Relaxed structures: Pd

Hydrostatic pressure was applied to Pd. The atoms and the lattice relaxed at each pressure.

Pd (Fm-3m), at 1.5 GPa, relaxed in r2SCAN (VASP):
{"group": "Fm-3m", "cell": {"a": 3.901}, "sites": [["Pd", "4a", 0, 0, 0]]}

Pd (Fm-3m), at 1.5 GPa, relaxed in revTPSS (VASP):
{"group": "Fm-3m", "cell": {"a": 3.869}, "sites": [["Pd", "4a", 0, 0, 0]]}

Pd (Fm-3m), at 1.5 GPa, relaxed in PBE (CP2K):
{"group": "Fm-3m", "cell": {"a": 3.943}, "sites": [["Pd", "4a", 0, 0, 0]]}

Pd (Fm-3m), at 3 GPa, relaxed in r2SCAN (VASP):
{"group": "Fm-3m", "cell": {"a": 3.891}, "sites": [["Pd", "4a", 0, 0, 0]]}

Pd (Fm-3m), at 3 GPa, relaxed in revTPSS (VASP):
{"group": "Fm-3m", "cell": {"a": 3.86}, "sites": [["Pd", "4a", 0, 0, 0]]}

Pd (Fm-3m), at 3 GPa, relaxed in PBE (CP2K):
{"group": "Fm-3m", "cell": {"a": 3.932}, "sites": [["Pd", "4a", 0, 0, 0]]}

Pd (Fm-3m), at 4.5 GPa, relaxed in r2SCAN (VASP):
{"group": "Fm-3m", "cell": {"a": 3.882}, "sites": [["Pd", "4a", 0, 0, 0]]}

Pd (Fm-3m), at 4.5 GPa, relaxed in revTPSS (VASP):
{"group": "Fm-3m", "cell": {"a": 3.851}, "sites": [["Pd", "4a", 0, 0, 0]]}

Pd (Fm-3m), at 4.5 GPa, relaxed in PBE (CP2K):
{"group": "Fm-3m", "cell": {"a": 3.922}, "sites": [["Pd", "4a", 0, 0, 0]]}

Pd (Fm-3m), at 6 GPa, relaxed in r2SCAN (VASP):
{"group": "Fm-3m", "cell": {"a": 3.873}, "sites": [["Pd", "4a", 0, 0, 0]]}

Pd (Fm-3m), at 6 GPa, relaxed in revTPSS (VASP):
{"group": "Fm-3m", "cell": {"a": 3.843}, "sites": [["Pd", "4a", 0, 0, 0]]}

Pd (Fm-3m), at 6 GPa, relaxed in PBE (CP2K):
{"group": "Fm-3m", "cell": {"a": 3.912}, "sites": [["Pd", "4a", 0, 0, 0]]}
